Relaxed structures: NbRhAl2

Films of NbRhAl2 with (110) faces were cut to different thicknesses. Each has the bulk's composition, and bare surfaces. Indices refer to the conventional cell of the ordered crystal (P4/mmm). The in-plane lattice was held at the bulk's, and all atoms relaxed.

NbRhAl2 (P4/mmm), relaxed in PBEsol:
{"group": "P4/mmm", "cell": {"a": 2.929, "c": 6.873}, "sites": [["Al", "2h", 0.5, 0.5, 0.2829], ["Nb", "1a", 0, 0, 0], ["Rh", "1b", 0, 0, 0.5]]}

NbRhAl2 (P4/mmm), relaxed in r2SCAN+D3(BJ)-ATM:
{"group": "P4/mmm", "cell": {"a": 2.933, "c": 6.875}, "sites": [["Al", "2h", 0.5, 0.5, 0.284], ["Nb", "1a", 0, 0, 0], ["Rh", "1b", 0, 0, 0.5]]}

The (110) surface of NbRhAl2 (P4/mmm), 4.1 Å film, relaxed in r2SCAN:
8
Lattice="6.901 0 0 0 4.1586 0 0 0 15.0712" pbc="T T F"
Al 2.046 0 6.518
Al 4.855 0 6.518
Rh 3.451 2.079 6.459
Nb 0 2.079 6.66
Nb 0 0 8.411
Rh 3.451 0 8.612
Al 2.046 2.079 8.553
Al 4.855 2.079 8.553

The (110) surface of NbRhAl2 (P4/mmm), 4.1 Å film, relaxed in PBEsol:
8
Lattice="6.8732 0 0 0 4.1422 0 0 0 15.0712" pbc="T T F"
Al 2.025 0 6.503
Al 4.848 0 6.503
Rh 3.437 2.071 6.472
Nb 0 2.071 6.666
Nb 0 0 8.405
Rh 3.437 0 8.6
Al 2.025 2.071 8.568
Al 4.848 2.071 8.568

The (110) surface of NbRhAl2 (P4/mmm), 4.1 Å film, relaxed in r2SCAN+D3(BJ)-ATM:
8
Lattice="6.8748 0 0 0 4.1473 0 0 0 15.0712" pbc="T T F"
Al 2.036 0 6.514
Al 4.839 0 6.514
Rh 3.437 2.074 6.46
Nb 0 2.074 6.658
Nb 0 0 8.413
Rh 3.437 0 8.612
Al 2.036 2.074 8.557
Al 4.839 2.074 8.557

The (110) surface of NbRhAl2 (P4/mmm), 6.2 Å film, relaxed in r2SCAN:
12
Lattice="6.901 0 0 0 4.1586 0 0 0 17.1425" pbc="T T F"
Al 1.984 0 6.465
Al 4.917 0 6.465
Rh 3.451 2.079 6.512
Nb 0 2.079 6.663
Nb 0 0 8.571
Rh 3.451 0 8.571
Al 2.011 2.079 8.571
Al 4.89 2.079 8.571
Nb 0 2.079 10.479
Rh 3.451 2.079 10.63
Al 1.984 0 10.677
Al 4.917 0 10.677

The (110) surface of NbRhAl2 (P4/mmm), 6.2 Å film, relaxed in PBEsol:
12
Lattice="6.8732 0 0 0 4.1422 0 0 0 17.1425" pbc="T T F"
Al 1.97 0 6.457
Al 4.903 0 6.457
Rh 3.437 2.071 6.521
Nb 0 2.071 6.685
Nb 0 0 8.571
Rh 3.437 0 8.571
Al 2 2.071 8.571
Al 4.873 2.071 8.571
Nb 0 2.071 10.457
Rh 3.437 2.071 10.621
Al 1.97 0 10.686
Al 4.903 0 10.686

The (110) surface of NbRhAl2 (P4/mmm), 6.2 Å film, relaxed in r2SCAN+D3(BJ)-ATM:
12
Lattice="6.8748 0 0 0 4.1473 0 0 0 17.1425" pbc="T T F"
Al 1.974 0 6.465
Al 4.901 0 6.465
Rh 3.437 2.074 6.512
Nb 0 2.074 6.661
Nb 0 0 8.571
Rh 3.437 0 8.571
Al 2.002 2.074 8.571
Al 4.873 2.074 8.571
Nb 0 2.074 10.481
Rh 3.437 2.074 10.63
Al 1.974 0 10.677
Al 4.901 0 10.677

The (110) surface of NbRhAl2 (P4/mmm), 8.3 Å film, relaxed in r2SCAN:
16
Lattice="6.901 0 0 0 4.1586 0 0 0 19.2137" pbc="T T F"
Al 1.999 0 6.442
Al 4.902 0 6.442
Rh 3.451 2.079 6.493
Nb 0 2.079 6.662
Nb 0 0 8.542
Al 2.003 2.079 8.547
Al 4.898 2.079 8.547
Rh 3.451 0 8.58
Rh 3.451 2.079 10.634
Al 2.003 0 10.667
Al 4.898 0 10.667
Nb 0 2.079 10.672
Nb 0 0 12.552
Rh 3.451 0 12.721
Al 1.999 2.079 12.771
Al 4.902 2.079 12.771

The (110) surface of NbRhAl2 (P4/mmm), 8.3 Å film, relaxed in PBEsol:
16
Lattice="6.8732 0 0 0 4.1422 0 0 0 19.2137" pbc="T T F"
Al 1.98 0 6.443
Al 4.894 0 6.443
Rh 3.437 2.071 6.51
Nb 0 2.071 6.683
Nb 0 0 8.55
Rh 3.437 0 8.582
Al 1.987 2.071 8.557
Al 4.887 2.071 8.557
Rh 3.437 2.071 10.632
Al 1.987 0 10.657
Al 4.887 0 10.657
Nb 0 2.071 10.663
Nb 0 0 12.531
Rh 3.437 0 12.704
Al 1.98 2.071 12.771
Al 4.894 2.071 12.771

The (110) surface of NbRhAl2 (P4/mmm), 8.3 Å film, relaxed in r2SCAN+D3(BJ)-ATM:
16
Lattice="6.8748 0 0 0 4.1473 0 0 0 19.2137" pbc="T T F"
Al 1.988 0 6.445
Al 4.887 0 6.445
Rh 3.437 2.074 6.496
Nb 0 2.074 6.664
Nb 0 0 8.547
Al 1.993 2.074 8.55
Al 4.882 2.074 8.55
Rh 3.437 0 8.581
Rh 3.437 2.074 10.633
Al 1.993 0 10.664
Al 4.882 0 10.664
Nb 0 2.074 10.666
Nb 0 0 12.55
Rh 3.437 0 12.717
Al 1.988 2.074 12.768
Al 4.887 2.074 12.768

The (110) surface of NbRhAl2 (P4/mmm), 10.4 Å film, relaxed in r2SCAN:
20
Lattice="6.901 0 0 0 4.1586 0 0 0 21.2849" pbc="T T F"
Al 1.998 0 6.447
Al 4.903 0 6.447
Rh 3.451 2.079 6.503
Nb 0 2.079 6.656
Al 1.99 2.079 8.543
Al 4.911 2.079 8.543
Nb 0 0 8.56
Rh 3.451 0 8.589
Al 1.966 0 10.642
Al 4.935 0 10.642
Nb 0 2.079 10.642
Rh 3.451 2.079 10.642
Nb 0 0 12.725
Rh 3.451 0 12.696
Al 1.99 2.079 12.742
Al 4.911 2.079 12.742
Nb 0 2.079 14.629
Al 1.998 0 14.837
Al 4.903 0 14.837
Rh 3.451 2.079 14.782

The (110) surface of NbRhAl2 (P4/mmm), 10.4 Å film, relaxed in PBEsol:
20
Lattice="6.8732 0 0 0 4.1422 0 0 0 21.2849" pbc="T T F"
Al 1.981 0 6.448
Al 4.892 0 6.448
Rh 3.437 2.071 6.522
Nb 0 2.071 6.677
Nb 0 0 8.565
Rh 3.437 0 8.597
Al 1.975 2.071 8.555
Al 4.898 2.071 8.555
Al 1.948 0 10.642
Al 4.926 0 10.642
Nb 0 2.071 10.642
Rh 3.437 2.071 10.642
Nb 0 0 12.719
Rh 3.437 0 12.688
Al 1.975 2.071 12.73
Al 4.898 2.071 12.73
Nb 0 2.071 14.608
Al 1.981 0 14.837
Al 4.892 0 14.837
Rh 3.437 2.071 14.763

The (110) surface of NbRhAl2 (P4/mmm), 10.4 Å film, relaxed in r2SCAN+D3(BJ)-ATM:
20
Lattice="6.8748 0 0 0 4.1473 0 0 0 21.2849" pbc="T T F"
Al 1.987 0 6.453
Al 4.888 0 6.453
Rh 3.437 2.074 6.508
Nb 0 2.074 6.66
Al 1.981 2.074 8.548
Al 4.894 2.074 8.548
Nb 0 0 8.566
Rh 3.437 0 8.593
Al 1.957 0 10.642
Al 4.918 0 10.642
Nb 0 2.074 10.642
Rh 3.437 2.074 10.642
Nb 0 0 12.719
Rh 3.437 0 12.692
Al 1.981 2.074 12.737
Al 4.894 2.074 12.737
Nb 0 2.074 14.625
Al 1.987 0 14.832
Al 4.888 0 14.832
Rh 3.437 2.074 14.777
